Relaxed structures: K2Ni3Se4

Films of K2Ni3Se4 with (010) faces were cut to different thicknesses. Each has the bulk's composition, and bare surfaces. The in-plane lattice was held at the bulk's, and all atoms relaxed.

K2Ni3Se4 (Fddd), relaxed in r2SCAN:
{"group": "Fddd", "origin": 2, "cell": {"a": 6.006, "b": 10.455, "c": 26.756}, "sites": [["K", "16g", 0.125, 0.125, 0.0497], ["Ni", "8b", 0.125, 0.125, 0.625], ["Ni", "16g", 0.125, 0.125, 0.3757], ["Se", "32h", 0.1205, 0.2917, 0.5674]]}

K2Ni3Se4 (Fddd), relaxed in PBEsol:
{"group": "Fddd", "origin": 2, "cell": {"a": 5.956, "b": 10.361, "c": 26.169}, "sites": [["K", "16g", 0.125, 0.125, 0.0513], ["Ni", "8b", 0.125, 0.125, 0.625], ["Ni", "16g", 0.125, 0.125, 0.3759], ["Se", "32h", 0.1201, 0.2916, 0.5665]]}

The (010) surface of K2Ni3Se4 (Fddd), 5.2 Å film, relaxed in r2SCAN:
18
Lattice="13.7231 0.0426 0 -1.3331 5.8577 0 0 0 17.3177" pbc="T T F"
Ni 0 0 7.012
K 10.597 2.598 6.965
K 1.793 3.302 6.965
Se 8.096 0.278 7.161
Se 4.294 5.623 7.161
Se 1.759 0.287 8.235
Se 10.631 5.613 8.235
Ni 6.491 1.527 8.258
Ni 5.899 4.373 8.258
Ni -0.296 1.423 9.06
Se 4.436 2.663 9.083
Se 7.954 3.237 9.083
Ni 12.686 4.477 9.06
Se 11.822 2.715 10.157
Se 0.568 3.185 10.157
Ni 6.195 2.95 10.306
K 9.321 0.394 10.353
K 3.069 5.506 10.353

The (010) surface of K2Ni3Se4 (Fddd), 5.2 Å film, relaxed in PBEsol:
18
Lattice="13.4202 0 0 -1.3217 5.8077 0 0 0 17.3177" pbc="T T F"
K 10.415 2.541 6.919
K 1.684 3.266 6.919
Ni 0 0 7.004
Se 7.968 0.267 7.226
Se 4.13 5.54 7.226
Se 1.747 0.283 8.253
Ni 6.337 1.484 8.299
Ni 5.762 4.323 8.299
Se 10.352 5.524 8.253
Ni -0.288 1.419 9.019
Ni 12.386 4.388 9.019
Se 4.302 2.621 9.065
Se 7.796 3.187 9.065
Se 11.501 2.637 10.092
Se 0.597 3.171 10.092
Ni 6.049 2.904 10.314
K 9.055 0.363 10.399
K 3.044 5.445 10.399

The (010) surface of K2Ni3Se4 (Fddd), 7.8 Å film, relaxed in r2SCAN:
27
Lattice="13.7231 0.0426 0 -1.3331 5.8577 0 0 0 19.9076" pbc="T T F"
Se 8.424 0.391 6.691
Se 3.966 5.51 6.691
K 10.849 2.54 7.407
K 1.541 3.36 7.407
Ni 6.537 1.395 7.53
Ni 5.853 4.505 7.53
Ni 0 0 7.816
Se 4.695 2.62 8.217
Se 7.695 3.28 8.217
Se 1.66 0.366 9.134
Se 10.73 5.535 9.134
K 8.819 0.467 9.954
Ni -0.319 1.468 9.954
Ni 6.195 2.95 9.954
Ni 12.709 4.433 9.954
K 3.571 5.434 9.954
Se 11.401 2.583 10.774
Se 0.989 3.318 10.774
Se 4.7 2.599 11.691
Se 7.69 3.302 11.691
Ni -0.667 2.929 12.092
Ni 6.56 1.4 12.377
Ni 5.83 4.5 12.377
K 2.177 0.566 12.501
K 10.213 5.334 12.501
Se 8.43 0.365 13.216
Se 3.96 5.536 13.216

The (010) surface of K2Ni3Se4 (Fddd), 7.8 Å film, relaxed in PBEsol:
27
Lattice="13.4202 0 0 -1.3217 5.8077 0 0 0 19.9076" pbc="T T F"
Se 8.267 0.373 6.72
Se 3.831 5.434 6.72
K 10.676 2.484 7.412
K 1.423 3.324 7.412
Ni 6.385 1.349 7.572
Ni 5.713 4.459 7.572
Ni 0 0 7.891
Se 4.559 2.58 8.223
Se 7.54 3.228 8.223
Se 1.679 0.375 9.177
Se 10.42 5.433 9.177
K 8.604 0.431 9.954
Ni -0.316 1.455 9.954
Ni 6.049 2.904 9.954
Ni 12.415 4.353 9.954
K 3.494 5.377 9.954
Se 11.083 2.515 10.731
Se 1.015 3.292 10.731
Se 4.566 2.551 11.685
Se 7.533 3.257 11.685
Ni -0.661 2.904 12.017
Ni 6.419 1.356 12.336
Ni 5.679 4.451 12.336
K 2.06 0.523 12.495
K 10.038 5.284 12.495
Se 8.275 0.337 13.188
Se 3.823 5.47 13.188

The (010) surface of K2Ni3Se4 (Fddd), 10.4 Å film, relaxed in r2SCAN:
36
Lattice="13.7231 0.0426 0 -1.3331 5.8577 0 0 0 22.4976" pbc="T T F"
Se 8.37 0.369 6.845
Se 4.02 5.532 6.845
K 10.791 2.537 7.307
K 1.599 3.363 7.307
Ni 6.502 1.562 7.47
Ni 5.888 4.339 7.47
Ni 0 0 7.625
Se 4.679 2.617 8.405
Se 7.711 3.283 8.405
Se 1.665 0.338 8.957
Se 10.725 5.562 8.957
Ni -0.326 1.515 9.698
Ni 12.716 4.386 9.698
K 8.791 0.482 10.119
Ni 6.195 2.95 10.139
K 3.599 5.419 10.119
Se 11.546 2.604 10.634
Se 0.844 3.297 10.634
Se 4.684 2.582 11.863
Se 7.706 3.318 11.863
K 1.929 0.46 12.379
Ni -0.667 2.929 12.359
K 10.461 5.44 12.379
Ni 6.536 1.536 12.8
Ni 5.854 4.364 12.8
Se 8.527 0.36 13.54
Se 3.863 5.541 13.54
Se 11.541 2.638 14.093
Se 0.849 3.262 14.093
Ni 6.862 0.021 14.873
Ni 13.364 1.583 15.027
Ni -0.974 4.317 15.027
K 3.929 2.516 15.191
K 8.461 3.384 15.191
Se 1.508 0.347 15.652
Se 10.882 5.553 15.652

The (010) surface of K2Ni3Se4 (Fddd), 10.4 Å film, relaxed in PBEsol:
36
Lattice="13.4202 0 0 -1.3217 5.8077 0 0 0 22.4976" pbc="T T F"
Se 8.189 0.345 6.895
Se 3.909 5.463 6.895
K 10.617 2.478 7.312
K 1.481 3.33 7.312
Ni 6.344 1.543 7.526
Ni 5.755 4.264 7.526
Ni 0 0 7.677
Se 4.526 2.573 8.442
Se 7.572 3.235 8.442
Se 1.668 0.34 8.993
Se 10.431 5.468 8.993
Ni -0.32 1.508 9.715
Ni 12.419 4.3 9.715
K 8.563 0.442 10.14
K 3.536 5.365 10.14
Ni 6.049 2.904 10.159
Se 11.25 2.536 10.634
Se 0.848 3.272 10.634
Se 4.54 2.536 11.863
Se 7.558 3.272 11.863
Ni -0.661 2.904 12.338
K 1.853 0.442 12.357
K 10.246 5.365 12.357
Ni 6.39 1.508 12.783
Ni 5.709 4.3 12.783
Se 8.378 0.34 13.505
Se 3.72 5.468 13.505
Se 11.237 2.573 14.055
Se 0.862 3.235 14.055
Ni 6.71 0 14.82
Ni 13.054 1.543 14.972
Ni -0.955 4.264 14.972
K 3.907 2.478 15.186
K 8.191 3.33 15.186
Se 1.479 0.345 15.603
Se 10.619 5.463 15.603
